Relaxed structures: Ag2CdGeTe4

In Ag2CdGeTe4, a fraction x of the Te atoms was replaced by Se. Every composition used one cell of 8 atoms with 4 of these sites, and the atoms and the lattice relaxed.

Ag2CdGeTe4 (I-42m), relaxed in LDA (VASP):
{"group": "I-42m", "cell": {"a": 6.26, "c": 12.397}, "sites": [["Ag", "4d", 0, 0.5, 0.25], ["Cd", "2a", 0, 0, 0], ["Ge", "2b", 0, 0, 0.5], ["Te", "8i", 0.2368, 0.2368, 0.6272]]}

Ag2CdGeTe4 (I-42m), relaxed in MS0 (VASP):
{"group": "I-42m", "cell": {"a": 6.344, "c": 12.525}, "sites": [["Ag", "4d", 0, 0.5, 0.25], ["Cd", "2a", 0, 0, 0], ["Ge", "2b", 0, 0, 0.5], ["Te", "8i", 0.234, 0.234, 0.6268]]}

Ag2CdGeTe4 (I-42m), relaxed in PBE0 (our DFT code):
{"group": "I-42m", "cell": {"a": 6.35, "c": 12.831}, "sites": [["Ag", "4d", 0, 0.5, 0.25], ["Cd", "2a", 0, 0, 0], ["Ge", "2b", 0, 0, 0.5], ["Te", "8i", 0.2321, 0.2321, 0.6225]]}

Ag2CdGeTe3Se (Cm), relaxed in MS0 (VASP):
{"group": "Cm", "cell": {"a": 8.78, "b": 8.843, "c": 7.573, "beta": 124.92}, "sites": [["Ag", "4b", 0.4982, 0.2403, 0.5076], ["Cd", "2a", 0.496, 0.5, 0.9971], ["Ge", "2a", 0.0065, 0.5, 0.9892], ["Se", "2a", 0.1148, 0.5, 0.7592], ["Te", "2a", 0.1411, 0, 0.7389], ["Te", "4b", 0.1226, 0.2669, 0.2502]]}

Ag2CdGeTe3Se (Cm), relaxed in PBE0 (our DFT code):
{"group": "Cm", "cell": {"a": 8.764, "b": 8.885, "c": 7.658, "beta": 124.19}, "sites": [["Ag", "4b", 0.4984, 0.2362, 0.4891], ["Cd", "2a", 0.0093, 0, 0.008], ["Ge", "2a", 0.4944, 0, 0.0074], ["Se", "2a", 0.3852, 0, 0.2332], ["Te", "2a", 0.3545, 0.5, 0.2556], ["Te", "4b", 0.3799, 0.2326, 0.7588]]}

Ag2CdGeTe2Se2 (C2), relaxed in MS0 (VASP):
{"group": "C2", "cell": {"a": 13.656, "b": 6.144, "c": 6.1, "beta": 115.65}, "sites": [["Ag", "4c", 0.2493, 0.4838, 0.2684], ["Cd", "2a", 0, 0.9984, 0], ["Ge", "2b", 0, 0.5272, 0.5], ["Se", "4c", 0.1182, 0.7332, 0.3794], ["Te", "4c", 0.129, 0.2702, 0.8507]]}

Ag2CdGeTe2Se2 (C2), relaxed in PBE0 (our DFT code):
{"group": "C2", "cell": {"a": 13.852, "b": 6.129, "c": 6.109, "beta": 115.14}, "sites": [["Ag", "4c", 0.2496, 0.4918, 0.2787], ["Cd", "2a", 0, 0.9903, 0], ["Ge", "2b", 0, 0.5181, 0.5], ["Se", "4c", 0.1141, 0.7319, 0.3817], ["Te", "4c", 0.126, 0.272, 0.8525]]}

Ag2CdGeTeSe3 (Cm), relaxed in MS0 (VASP):
{"group": "Cm", "cell": {"a": 8.564, "b": 8.458, "c": 7.425, "beta": 124.68}, "sites": [["Ag", "4b", 0.009, 0.261, 0.5082], ["Cd", "2a", 0.0007, 0, 0.9969], ["Ge", "2a", 0.4851, 0, 0.99], ["Se", "2a", 0.3821, 0, 0.2302], ["Se", "4b", 0.3795, 0.2285, 0.7558], ["Te", "2a", 0.3551, 0.5, 0.2551]]}

Ag2CdGeTeSe3 (Cm), relaxed in PBE0 (our DFT code):
{"group": "Cm", "cell": {"a": 8.579, "b": 8.419, "c": 7.491, "beta": 124.21}, "sites": [["Ag", "4b", 0.4904, 0.2343, 0.4886], ["Cd", "2a", 0.4992, 0.5, 0.0076], ["Ge", "2a", 0.0121, 0.5, 0.0073], ["Se", "2a", 0.1213, 0.5, 0.7775], ["Se", "4b", 0.1193, 0.2731, 0.2393], ["Te", "2a", 0.148, 0, 0.7519]]}

Ag2CdGeSe4 (I-42m), relaxed in LDA (VASP):
{"group": "I-42m", "cell": {"a": 5.824, "c": 11.787}, "sites": [["Ag", "4d", 0, 0.5, 0.25], ["Cd", "2a", 0, 0, 0], ["Ge", "2b", 0, 0, 0.5], ["Se", "8i", 0.2317, 0.2317, 0.6225]]}

Ag2CdGeSe4 (I-42m), relaxed in MS0 (VASP):
{"group": "I-42m", "cell": {"a": 5.919, "c": 12.065}, "sites": [["Ag", "4d", 0, 0.5, 0.25], ["Cd", "2a", 0, 0, 0], ["Ge", "2b", 0, 0, 0.5], ["Se", "8i", 0.2282, 0.2282, 0.6199]]}

Ag2CdGeSe4 (I-42m), relaxed in PBE0 (our DFT code):
{"group": "I-42m", "cell": {"a": 5.896, "c": 12.257}, "sites": [["Ag", "4d", 0, 0.5, 0.25], ["Cd", "2a", 0, 0, 0], ["Ge", "2b", 0, 0, 0.5], ["Se", "8i", 0.2276, 0.2276, 0.6171]]}
